LiAlS2 (P3m1)

The starting structure is that of ZnS (P6_3mc), with Zn replaced by equal parts of Li and Al in one ordered arrangement.

Method
VASP relaxed the cell in PBE, with PBE PAW potentials (Li_sv, Al, S), a 520 eV cutoff, Gaussian smearing of 0.02 eV. That geometry also served for G0W0@PBE (VASP). A copy was also relaxed with the machine-learned potential SevenNet-l3i5 and r2SCAN (GPAW).

Computing times, on virtual CPUs of a shared server
Method | k-points | One run
PBE (VASP) | 9×9×4 | not given
r2SCAN (GPAW) | 9×9×4 | 45 s on 2 CPUs
HSE06 (VASP) | 5×5×3 | not given
G0W0@PBE (VASP) | 4×4×2 | not given
SevenNet-l3i5 | n/a | under 1 s on 1 CPU
One run is the wall time to compute the 4-atom cell from scratch, at fixed geometry with those k-points, plus any analysis of its bands, orbitals and charges, which differs between methods.

The G0W0@PBE gap is rough, as its k-mesh is coarse. The formation energy's elemental references include the S8 molecule.

Properties
Band gap (eV): PBE gives 1.52, G0W0@PBE gives 3.19, r2SCAN gives 2.10
Formation energy (eV/atom): PBE gives −1.144, SevenNet-l3i5 gives −1.146
Volume per atom (Å³): PBE gives 20.18, SevenNet-l3i5 gives 20.42, r2SCAN gives 19.82
Bulk modulus (GPa): SevenNet-l3i5 gives 38
Harmonic-mean electron mass (m_e): PBE gives 0.272

In PBE the gap is direct; the valence edge is mainly S p; the conduction edge is mainly S s and Al s.

Stability
At 0 K, PBE finds no imaginary vibration at the zone centre.

Structure
The crystal is trigonal (P3m1). Its primitive cell in POSCAR format:
LiAlS2
1.0
3.7917 0 0
-1.8958 -3.2837 0
0 0 -6.4821
Li Al S
1 1 2
Direct
0.3333 0.6667 0.5278
0.6667 0.3333 0.967
0.6667 0.3333 0.6373
0.3333 0.6667 0.1179

Li has 4 S at 2.30 to 2.66 Å; Al has 4 S at 2.14 to 2.40 Å.